Relaxed structures: Al7P2AsSb4

In Al7P2AsSb4, every Al atom was replaced by B or In. Each began in the structure of Al7P2AsSb4, and the atoms and the lattice relaxed within its symmetry.

Al7P2AsSb4 (R3m), relaxed in PBEsol (VASP):
{"group": "R3m", "cell": {"a": 4.169, "c": 71.742}, "sites": [["Al", "3a", 0, 0, 0.0063], ["Al", "3a", 0, 0, 0.1419], ["Al", "3a", 0, 0, 0.2886], ["Al", "3a", 0, 0, 0.4242], ["Al", "3a", 0, 0, 0.571], ["Al", "3a", 0, 0, 0.7152], ["Al", "3a", 0, 0, 0.8533], ["As", "3a", 0, 0, 0.1763], ["P", "3a", 0, 0, 0.0394], ["P", "3a", 0, 0, 0.7484], ["Sb", "3a", 0, 0, 0.3256], ["Sb", "3a", 0, 0, 0.4613], ["Sb", "3a", 0, 0, 0.608], ["Sb", "3a", 0, 0, 0.8904]]}

B7P2AsSb4 (R3m), relaxed in PBEsol (VASP):
{"group": "R3m", "cell": {"a": 3.524, "c": 60.471}, "sites": [["As", "3a", 0, 0, 0.8241], ["B", "3a", 0, 0, 0.1465], ["B", "3a", 0, 0, 0.2849], ["B", "3a", 0, 0, 0.4286], ["B", "3a", 0, 0, 0.5761], ["B", "3a", 0, 0, 0.7112], ["B", "3a", 0, 0, 0.858], ["B", "3a", 0, 0, 0.9936], ["P", "3a", 0, 0, 0.2525], ["P", "3a", 0, 0, 0.9617], ["Sb", "3a", 0, 0, 0.1089], ["Sb", "3a", 0, 0, 0.3914], ["Sb", "3a", 0, 0, 0.5383], ["Sb", "3a", 0, 0, 0.6741]]}

In7P2AsSb4 (R3m), relaxed in PBEsol (VASP):
{"group": "R3m", "cell": {"a": 4.44, "c": 76.2}, "sites": [["As", "3a", 0, 0, 0.1764], ["In", "3a", 0, 0, 0.0059], ["In", "3a", 0, 0, 0.1417], ["In", "3a", 0, 0, 0.2886], ["In", "3a", 0, 0, 0.4244], ["In", "3a", 0, 0, 0.5711], ["In", "3a", 0, 0, 0.7151], ["In", "3a", 0, 0, 0.8535], ["P", "3a", 0, 0, 0.0392], ["P", "3a", 0, 0, 0.7487], ["Sb", "3a", 0, 0, 0.3253], ["Sb", "3a", 0, 0, 0.4615], ["Sb", "3a", 0, 0, 0.6079], ["Sb", "3a", 0, 0, 0.8906]]}
